Relaxed structures: WMoS2Te2

In WMoS2Te2, one W atom in 4 was replaced by V, Nb or Ta. All runs used one cell of 24 atoms, in which the atoms and the lattice relaxed.

V substituting for W in WMoS2Te2 (P3m1), 1 in 4, relaxed in rev-vdW-DF2 (VASP):
{"group": "P3m1", "cell": {"a": 6.718, "c": 13.145}, "sites": [["Mo", "1c", "2/3", "1/3", 0.2768], ["Mo", "3d", 0.1667, 0.3334, 0.2765], ["S", "1a", 0, 0, 0.3882], ["S", "1c", "2/3", "1/3", 0.6115], ["S", "3d", 0.0004, 0.5002, 0.3883], ["S", "3d", 0.1631, 0.3262, 0.6153], ["Te", "1a", 0, 0, 0.1312], ["Te", "1c", "2/3", "1/3", 0.8675], ["Te", "3d", 0.1651, 0.3301, 0.8673], ["Te", "3d", 0.5001, 0.0001, 0.1312], ["V", "1a", 0, 0, 0.7234], ["W", "3d", 0.0006, 0.5003, 0.7218]]}

Ta substituting for W in WMoS2Te2 (P3m1), 1 in 4, relaxed in rev-vdW-DF2 (VASP):
{"group": "P3m1", "cell": {"a": 6.747, "c": 13.174}, "sites": [["Mo", "1c", "2/3", "1/3", 0.2765], ["Mo", "3d", 0.1667, 0.3334, 0.2762], ["S", "1a", 0, 0, 0.3871], ["S", "1c", "2/3", "1/3", 0.6142], ["S", "3d", 0.0004, 0.5002, 0.3873], ["S", "3d", 0.1693, 0.3385, 0.6119], ["Ta", "1a", 0, 0, 0.7211], ["Te", "1a", 0, 0, 0.1315], ["Te", "1c", "2/3", "1/3", 0.868], ["Te", "3d", 0.1678, 0.3357, 0.8702], ["Te", "3d", 0.5001, 0.0003, 0.1316], ["W", "3d", 0.0015, 0.5008, 0.7233]]}
